Relaxed structures: Hf3Zr2N5

A uniaxial stress strained Hf3Zr2N5 along [001]. Positive strain is tensile. Indices refer to the conventional cell of the ordered crystal (C2/m). On the cubic axes of the simpler crystal in which Zr and Hf aren't told apart, [001] is of the type <310>. The atoms and the rest of the lattice relaxed, so that the only stress is the imposed one.

Hf3Zr2N5 (C2/m), -0.8% uniaxial strain along [001], relaxed in PBE (VASP):
{"group": "C2/m", "cell": {"a": 10.139, "b": 4.565, "c": 7.145, "beta": 134.47}, "sites": [["Hf", "2b", 0, 0.5, 0], ["Hf", "4i", 0.2017, 0.5, 0.7996], ["N", "2a", 0, 0, 0], ["N", "4i", 0.0948, 0.5, 0.3959], ["N", "4i", 0.2069, 0, 0.8108], ["Zr", "4i", 0.0996, 0, 0.4015]]}

Hf3Zr2N5 (C2/m), -1.6% uniaxial strain along [001], relaxed in PBE (VASP):
{"group": "C2/m", "cell": {"a": 10.093, "b": 4.57, "c": 7.087, "beta": 134.05}, "sites": [["Hf", "2b", 0, 0.5, 0], ["Hf", "4i", 0.2019, 0.5, 0.7996], ["N", "2a", 0, 0, 0], ["N", "4i", 0.0947, 0.5, 0.3958], ["N", "4i", 0.2071, 0, 0.8108], ["Zr", "4i", 0.0993, 0, 0.4013]]}

Hf3Zr2N5 (C2/m), -2.4% uniaxial strain along [001], relaxed in PBE (VASP):
{"group": "C2/m", "cell": {"a": 10.047, "b": 4.574, "c": 7.03, "beta": 133.62}, "sites": [["Hf", "2b", 0, 0.5, 0], ["Hf", "4i", 0.2023, 0.5, 0.7997], ["N", "2a", 0, 0, 0], ["N", "4i", 0.0946, 0.5, 0.3957], ["N", "4i", 0.2073, 0, 0.8109], ["Zr", "4i", 0.099, 0, 0.4011]]}

Hf3Zr2N5 (C2/m), -2.4% uniaxial strain along [001], other dimensions held, relaxed in PBE (VASP):
{"group": "C2/m", "cell": {"a": 10.067, "b": 4.56, "c": 7.03, "beta": 134.19}, "sites": [["Hf", "2b", 0, 0.5, 0], ["Hf", "4i", 0.202, 0.5, 0.7998], ["N", "2a", 0, 0, 0], ["N", "4i", 0.0948, 0.5, 0.396], ["N", "4i", 0.2068, 0, 0.8102], ["Zr", "4i", 0.0994, 0, 0.4012]]}
